Orthorhombic MnMoPtNi from first principles

MnMoPtNi was built from VMoPtNi (Pmmm) by replacing V by Mn.

The geometry is from r2SCAN (VASP, 500 eV cutoff) under symmetry constraints. Values from the machine-learned potential MACE-MPA-0 follow a separate relaxation.

Computing times, on virtual CPUs of a shared Intel Xeon server
Method | k-points | One run
r2SCAN (VASP) | 11×11×10 | not given
r2SCAN (GPAW) | 11×11×10 | 7.6 min on 8 CPUs
MS-PBEl (VASP) | 11×11×10 | not given
RPA@PBEsol (VASP) | n/a | not given
MACE-MPA-0 | n/a | under 1 s on 1 CPU
PBEsol+DMFT (w2dynamics) | 14×12×12 | not given
One run is the wall time to compute the 4-atom cell from scratch, at fixed geometry with those k-points, plus any analysis of its bands, orbitals and charges, which differs between methods. The RPA's time for a cell covers about twenty starts of its program, on the primitive cell and several k-meshes, which count as one run. DMFT's k-points and times are for primitive cells, which can have fewer atoms, and one run covers its bands and all the iterations of its loop.

r2SCAN tends to overstate a metal's moments. The formation energy's elemental references include antiferromagnetic fcc Mn. Bulk MnMoPtNi was computed with parallel spins. At its relaxed geometry under PBEsol, the lower of two antiparallel starts ends about 20 meV per magnetic atom higher, and no other order was tried. That test may not hold for r2SCAN, which finds much larger moments.

Property | Method and value
Formation energy (eV/atom) | MACE-MPA-0 gives −0.161
Volume per atom (Å³) | MACE-MPA-0 gives 13.55
Bulk modulus (GPa) | MACE-MPA-0 gives 204

Dynamical mean-field theory (PBEsol+DMFT in w2dynamics; U = 6 eV and J = 0.76 eV on Mn d; U = 3.2 eV and J = 0.53 eV on Mo d; U = 8.5 eV and J = 0.93 eV on Ni d) describes the paramagnet at 600 K. Such results depend on U and J. The paramagnet is a metal whose carriers scatter strongly off the large moments of Mn, so no mass enhancement is given. It has unscreened d moments of up to 2.0 μB.

At 0 K, MACE-MPA-0 finds no imaginary vibration in a supercell of 32 atoms. The RPA's numerical error is about 5 meV per atom in a crystal with a clear gap and 15 in one without (40 in a magnetic metal), or at times three times that, so it doesn't resolve smaller differences. Its formation energies count from magnetic elements whose own energies can be 0.1 to 0.2 eV per atom off. In RPA@PBEsol (VASP), at the r2SCAN geometry and so with some strain energy, this crystal's formation energy from the elements is −0.164 eV/atom.

The crystal is orthorhombic (Pmmm). Its primitive cell in fractional coordinates:
a, b, c = 3.659, 3.859, 3.879 Å; α, β, γ = 90°, 90°, 90°
Mn 0 0 0
Ni 0 0.5 0.5
Mo 0.5 0.5 0
Pt 0.5 0 0.5